Crystal record: Lu2MnCrC4 (Pmmn)

The starting structure is that of ScCrC2 (Pmmn), with the Cr on one of its sites replaced by Mn, and Sc replaced by Lu.

Method
VASP relaxed the atoms and the lattice in PBE, with PBE PAW potentials (C, Cr_pv, Mn_pv, Lu_3), a 520 eV cutoff, Gaussian smearing of 0.1 eV and 8×3×5 k-points along the computed cell's own vectors. The spins are collinear and spin–orbit coupling is left out, so no moment has an orbital part. An atom's moment is the part within a sphere round it, so the atoms' moments needn't add up to the cell's. In a test, such moments on V to Ni lay typically 0.2 to 0.4 μB from measured ordered moments. In a test, a search of spin orders like the one below ended with antiparallel spins for three in four known antiferromagnets, and with parallel ones for seven in eight ferromagnets.

Computing times, on virtual CPUs of a shared server
Method | k-points | Work | Runs | Total CPU time
PBE (VASP) | 8×3×5 | 1 cell of 16 atoms, relaxed | 7 | 2.7 h
A total includes any relaxation, mostly from another method's geometry, and further runs for band edges, spin states, other properties or references, whose cells and meshes can differ.

The PBE formation energy is against the pure elements, each relaxed by the same method, and has no fitted corrections. In a test on known compounds, such values lay typically 0.05 eV per atom from measured enthalpies, and over 0.18 in one case of ten. It doesn't show whether the crystal is stable against other compounds.

Structure
The crystal is orthorhombic (Pmmn). Its 16-atom cell in fractional coordinates:
a, b, c = 3.369, 9.222, 5.799 Å; α, β, γ = 90°, 90°, 90°
C 0 0.4198 0.4139
C 0 0.5802 0.4139
C 0.5 0.0802 0.5861
C 0.5 0.9198 0.5861
C 0 0.9189 0.0832
C 0 0.0811 0.0832
C 0.5 0.5811 0.9168
C 0.5 0.4189 0.9168
Cr 0 0.5 0.0795
Cr 0.5 0 0.9205
Mn 0 0 0.4155
Mn 0.5 0.5 0.5845
Lu 0 0.75 0.7495
Lu 0 0.25 0.7495
Lu 0.5 0.75 0.2505
Lu 0.5 0.25 0.2505

Spin moments in μB, in the same order of atoms:
PBE: 0.02 0.02 −0.02 −0.02 0.00 0.00 0.00 0.00 0.77 −0.77 1.99 −1.99 0.02 0.02 −0.02 −0.02

Results
Net spin moment of the 16-atom cell: PBE gives 0.00 μB
Formation energy: PBE gives −0.262 eV/atom
Volume: PBE gives 11.26 Å³ per atom

In PBE the state given has antiparallel spins that cancel, and no gap or one of under 0.1 eV. Its spins started with sizes of 4 μB on Mn. The crystal was first relaxed from a start with parallel spins, and one other pattern of signs was then tried at that geometry. That lay 6 meV per atom of Mn below the first state, so it was relaxed in its turn and is the one given. The first had antiparallel spins that don't cancel, with a net moment of 2.73 μB for this cell. So small a difference leaves the true order open. The relaxation kept the symmetry of the atoms and their starting spins. Any distortions of under 0.02 Å were then averaged out.